Relaxed structures: SbAsF6

In SbAsF6, one As atom in 4 was replaced by Si or Ge. All runs used one cell of 32 atoms, in which the atoms and the lattice relaxed.

SbAsF6 (Pm), relaxed in PBE+D3(BJ) (GPAW):
{"group": "Pm", "cell": {"a": 4.431, "b": 7.245, "c": 4.488, "beta": 111.76}, "sites": [["As", "1b", 0.7363, 0.5, 0.2136], ["F", "1a", 0.6154, 0, 0.6789], ["F", "1b", 0.6861, 0.5, 0.5901], ["F", "2c", 0.0406, 0.1864, 0.4203], ["F", "2c", 0.4308, 0.3253, 0.0485], ["Sb", "1a", 0.1974, 0, 0.7578]]}

Si substituting for As in SbAsF6 (Pm), 1 in 4, spin-polarized, relaxed in PBE+D3(BJ) (GPAW):
32
Lattice="2.7745 7.2417 4.1962 -2.7745 7.2417 -4.1962 -8.8689 0 -0.063" pbc="T T T"
F -7.705 5.922 -2.483
F -3.294 5.912 -2.451
F -7.729 8.639 -2.491
F -3.271 8.62 -2.431
F -9.501 3.621 -1.752
F -9.511 10.863 -1.796
F -5.195 10.863 -1.767
F -5.167 3.621 -1.729
F -5.609 7.294 -1.399
F -1.178 7.254 -1.352
Sb -7.596 7.294 -1.094
Sb -3.164 7.253 -1.036
F -2.599 2.349 0.161
F -6.999 2.366 0.163
F -6.999 4.875 0.163
F -2.599 4.892 0.161
F -7.032 9.597 0.195
F -2.587 9.599 0.198
F -7.032 12.128 0.195
F -2.587 12.126 0.198
As -5.934 10.863 0.846
Si -6.214 3.621 0.859
As -1.55 3.621 0.873
As -1.524 10.863 0.917
F -4.954 5.845 1.706
F -4.931 8.562 1.713
F -0.519 8.571 1.746
F -0.497 5.863 1.765
F -2.834 7.19 2.797
F 1.596 7.23 2.844
Sb -4.822 7.189 3.102
Sb -0.389 7.23 3.161

Ge substituting for As in SbAsF6 (Pm), 1 in 4, spin-polarized, relaxed in PBE+D3(BJ) (GPAW):
32
Lattice="2.8462 6.9877 4.1951 -2.8462 6.9877 -4.1951 -9.0463 0 -0.0971" pbc="T T T"
F -7.912 5.869 -2.659
F -3.316 5.694 -2.503
F -3.309 8.385 -2.434
F -7.955 8.59 -2.432
F -10.044 10.482 -1.832
F -5.252 10.482 -1.753
F -9.579 3.494 -1.727
F -5.045 3.494 -1.645
F -5.796 7.133 -1.509
F -1.255 7.023 -1.285
Sb -7.742 7.083 -1.135
Sb -3.225 7.002 -1.045
F -7.124 2.162 -0.049
F -7.124 4.825 -0.049
F -2.63 2.227 0.178
F -2.63 4.761 0.178
F -7.151 9.233 0.233
F -7.151 11.731 0.233
F -2.697 9.219 0.328
F -2.697 11.744 0.328
Ge -6.256 3.494 0.844
As -6.008 10.482 0.841
As -1.543 3.494 0.878
As -1.535 10.482 0.893
F -5.066 8.107 1.536
F -0.47 8.281 1.692
F -5.109 5.385 1.763
F -0.463 5.591 1.761
F -2.95 6.842 2.686
F 1.591 6.952 2.91
Sb -4.895 6.893 3.06
Sb -0.378 6.973 3.15
